Relaxed structures: GdCuO2

In GdCuO2, one Gd atom in 8 was replaced by Sc, Zr or In. All runs used one cell of 32 atoms, in which the atoms and the lattice relaxed.

GdCuO2 (P63/mmc), spin-polarized, relaxed in r2SCAN:
{"group": "P6_3/mmc", "cell": {"a": 3.612, "c": 11.329}, "sites": [["Cu", "2c", "1/3", "2/3", 0.25], ["Gd", "2a", 0, 0, 0], ["O", "4f", "1/3", "2/3", 0.0908]]}

Sc substituting for Gd in GdCuO2 (P63/mmc), 1 in 8, spin-polarized, relaxed in PBEsol:
{"group": "P-3m1", "cell": {"a": 7.086, "c": 11.251}, "sites": [["Cu", "2d", "1/3", "2/3", 0.7514], ["Cu", "6i", 0.158, 0.316, 0.2475], ["Gd", "1b", 0, 0, 0.5], ["Gd", "3e", 0, 0.5, 0], ["Gd", "3f", 0, 0.5, 0.5], ["O", "2d", "1/3", "2/3", 0.5921], ["O", "2d", "1/3", "2/3", 0.911], ["O", "6i", 0.1564, 0.3128, 0.0879], ["O", "6i", 0.1667, 0.3333, 0.4071], ["Sc", "1a", 0, 0, 0]]}

Sc substituting for Gd in GdCuO2 (P63/mmc), 1 in 8, spin-polarized, relaxed in r2SCAN:
{"group": "P-3m1", "cell": {"a": 7.128, "c": 11.33}, "sites": [["Cu", "2d", "1/3", "2/3", 0.7514], ["Cu", "6i", 0.1592, 0.3183, 0.2474], ["Gd", "1b", 0, 0, 0.5], ["Gd", "3e", 0, 0.5, 0], ["Gd", "3f", 0, 0.5, 0.5], ["O", "2d", "1/3", "2/3", 0.5925], ["O", "2d", "1/3", "2/3", 0.9108], ["O", "6i", 0.1562, 0.3124, 0.0883], ["O", "6i", 0.1666, 0.3333, 0.4068], ["Sc", "1a", 0, 0, 0]]}

Zr substituting for Gd in GdCuO2 (P63/mmc), 1 in 8, spin-polarized, relaxed in PBEsol:
{"group": "P-3m1", "cell": {"a": 7.142, "c": 11.168}, "sites": [["Cu", "2d", "1/3", "2/3", 0.7517], ["Cu", "6i", 0.1503, 0.3006, 0.2476], ["Gd", "1b", 0, 0, 0.5], ["Gd", "3e", 0, 0.5, 0], ["Gd", "3f", 0, 0.5, 0.5], ["O", "2d", "1/3", "2/3", 0.5916], ["O", "2d", "1/3", "2/3", 0.9124], ["O", "6i", 0.1561, 0.3122, 0.0858], ["O", "6i", 0.1667, 0.3334, 0.4075], ["Zr", "1a", 0, 0, 0]]}

Zr substituting for Gd in GdCuO2 (P63/mmc), 1 in 8, spin-polarized, relaxed in r2SCAN:
{"group": "P-3m1", "cell": {"a": 7.204, "c": 11.197}, "sites": [["Cu", "2d", "1/3", "2/3", 0.7517], ["Cu", "6i", 0.1584, 0.3168, 0.2465], ["Gd", "1b", 0, 0, 0.5], ["Gd", "3e", 0, 0.5, 0], ["Gd", "3f", 0, 0.5, 0.5], ["O", "2d", "1/3", "2/3", 0.5911], ["O", "2d", "1/3", "2/3", 0.9127], ["O", "6i", 0.1576, 0.3153, 0.0848], ["O", "6i", 0.1665, 0.3329, 0.4075], ["Zr", "1a", 0, 0, 0]]}

In substituting for Gd in GdCuO2 (P63/mmc), 1 in 8, spin-polarized, relaxed in PBEsol:
{"group": "P-3m1", "cell": {"a": 7.124, "c": 11.264}, "sites": [["Cu", "2d", "1/3", "2/3", 0.7514], ["Cu", "6i", 0.1633, 0.3266, 0.2492], ["Gd", "1b", 0, 0, 0.5], ["Gd", "3e", 0, 0.5, 0], ["Gd", "3f", 0, 0.5, 0.5], ["In", "1a", 0, 0, 0], ["O", "2d", "1/3", "2/3", 0.592], ["O", "2d", "1/3", "2/3", 0.9112], ["O", "6i", 0.1604, 0.3208, 0.0897], ["O", "6i", 0.1667, 0.3334, 0.4085]]}

In substituting for Gd in GdCuO2 (P63/mmc), 1 in 8, spin-polarized, relaxed in r2SCAN:
{"group": "P-3m1", "cell": {"a": 7.16, "c": 11.341}, "sites": [["Cu", "2d", "1/3", "2/3", 0.7514], ["Cu", "6i", 0.1624, 0.3248, 0.2488], ["Gd", "1b", 0, 0, 0.5], ["Gd", "3e", 0, 0.5, 0], ["Gd", "3f", 0, 0.5, 0.5], ["In", "1a", 0, 0, 0], ["O", "2d", "1/3", "2/3", 0.5924], ["O", "2d", "1/3", "2/3", 0.911], ["O", "6i", 0.1595, 0.319, 0.0897], ["O", "6i", 0.1667, 0.3334, 0.4079]]}
